Zr2Ti2Pt3Si5 (C2)

Zr2Ti2Pt3Si5 was modelled from Zr2Ti2Ge3Si5 (C2; itself made from TiSi2 by substitution) by replacing Ge by Pt.

r2SCAN: meta-GGA DFT (VASP), gave the structure
PBEsol: plane-wave DFT (VASP), relaxed for itself
PET-OMat-S: machine-learned potential, relaxed for itself
RPBE: plane-wave DFT (GPAW), at the r2SCAN geometry

Computing times, on virtual CPUs of a shared server
Method | k-points | One run
r2SCAN (VASP) | 5×5×6 | not given
r2SCAN (GPAW) | 5×5×6 | 5.4 min on 8 CPUs
PBEsol (VASP) | 5×5×6 | not given
RPBE (GPAW) | 5×5×6 | 2.8 min on 6 CPUs
SCAN (VASP) | 5×5×6 | not given
PET-OMat-S | n/a | under 1 s on 1 CPU
One run is the wall time to compute the 12-atom cell from scratch, at fixed geometry with those k-points, plus any analysis of its bands, orbitals and charges, which differs between methods.

A machine-learned potential finds that this structure, once disturbed, distorts and gains at least 128 meV per atom. The density of states is a broadened average over interpolated bands, and can be 20% or more from the value at the Fermi level itself.

The crystal is monoclinic (C2). Its primitive cell in POSCAR format:
Zr2Ti2Pt3Si5
1.0
4.4896 -4.0115 -0.1018
4.4896 4.0115 -0.1018
-0.117 0 5.3985
Si Ti Pt Zr
5 2 3 2
Direct
0.3934 0.6066 0.5
0.6938 0.3062 0.5
0.8262 0.7323 0.8696
0.2009 0.7991 0
0.2677 0.1738 0.1304
0.0115 0.513 0.2501
0.487 0.9885 0.7499
0.0794 0.4091 0.7059
0.8756 0.1244 0
0.5909 0.9206 0.2941
0.0405 0.9595 0.5
0.533 0.467 0

Property | Method and value
Formation energy (eV/atom) | r2SCAN gives −0.569, PBEsol gives −0.624, PET-OMat-S gives −0.578
Volume per atom (Å³) | r2SCAN gives 16.20, PBEsol gives 15.72, PET-OMat-S gives 16.34
Density of states within 0.4 eV of E_F (states/eV per atom) | r2SCAN gives 0.57, PBEsol gives 0.62, RPBE gives 0.62

It has no band gap in r2SCAN, and the states at the Fermi level are mainly Ti d and Pt d.

At 0 K, PET-OMat-S finds it unstable against strain.